Computed properties of Na2InGaTe4 (I-42m)

This crystal was derived from Ag2InGaTe4 (I-42m) by replacing Ag by Na.

We optimised the atoms and lattice with plane-wave PBEsol in VASP, keeping the symmetry. For comparison we relaxed it with the hybrid HSE06 (VASP) and the machine-learned potential PET-OMAD-S.

Computing times, on virtual CPUs of a shared Intel Xeon server
Method | k-points | One run
PBEsol (VASP) | 6×6×6 | 4.4 min on 1 CPU
r2SCAN (VASP) | 6×6×6 | 4 min on 4 CPUs
SCAN+rVV10 (VASP) | 6×6×6 | 5.4 min on 6 CPUs
HSE06 (VASP) | 3×3×3 | 4.8 min on 16 CPUs
PET-OMAD-S | n/a | under 1 s on 1 CPU
One run is the wall time to compute the 8-atom cell from scratch, at fixed geometry with those k-points, plus any analysis of its bands, orbitals and charges, which differs between methods. Semilocal runs correct the energies, forces and stresses of HSE06 (VASP) for a coarse k-mesh, and a single run's time leaves them out.

Spin-orbit coupling is left out of the properties listed below, though the crystal holds Te. The HSE06 k-mesh is coarse, which can put its gap about 0.1 eV off.

Band gap (eV): PBEsol gives 0.39, HSE06 gives 1.23
Formation energy (eV/atom): PBEsol gives −0.485, HSE06 gives −0.678, PET-OMAD-S gives −0.492
Volume per atom (Å³): PBEsol gives 35.61, HSE06 gives 36.28, PET-OMAD-S gives 35.68
Harmonic-mean electron mass (m_e): PBEsol gives 0.125, HSE06 gives 0.164
Harmonic-mean hole mass (m_e): PBEsol gives 0.89, HSE06 gives 0.91
Highest TO phonon at Γ (cm⁻¹): PBEsol gives 219, PET-OMAD-S gives 217

In PBEsol the gap is indirect; the valence edge is mainly Te p; the conduction edge is mainly Te s, In s and Ga s.

At 0 K, PBEsol finds almost no stiffness against one strain.

data_Na2InGaTe4
_symmetry_space_group_name_H-M 'I-42m'
_symmetry_Int_Tables_number 121
_cell_length_a 6.178
_cell_length_b 6.178
_cell_length_c 14.928
_cell_angle_alpha 90
_cell_angle_beta 90
_cell_angle_gamma 90
loop_
_atom_site_label
_atom_site_fract_x
_atom_site_fract_y
_atom_site_fract_z
Ga1 0 0 0.5
Na1 0 0.5 0.25
In1 0 0 0
Te1 0.263 0.263 0.1083

Na has 4 Te at 3.04 Å; In has 4 Te at 2.81 Å; Ga has 4 Te at 2.63 Å.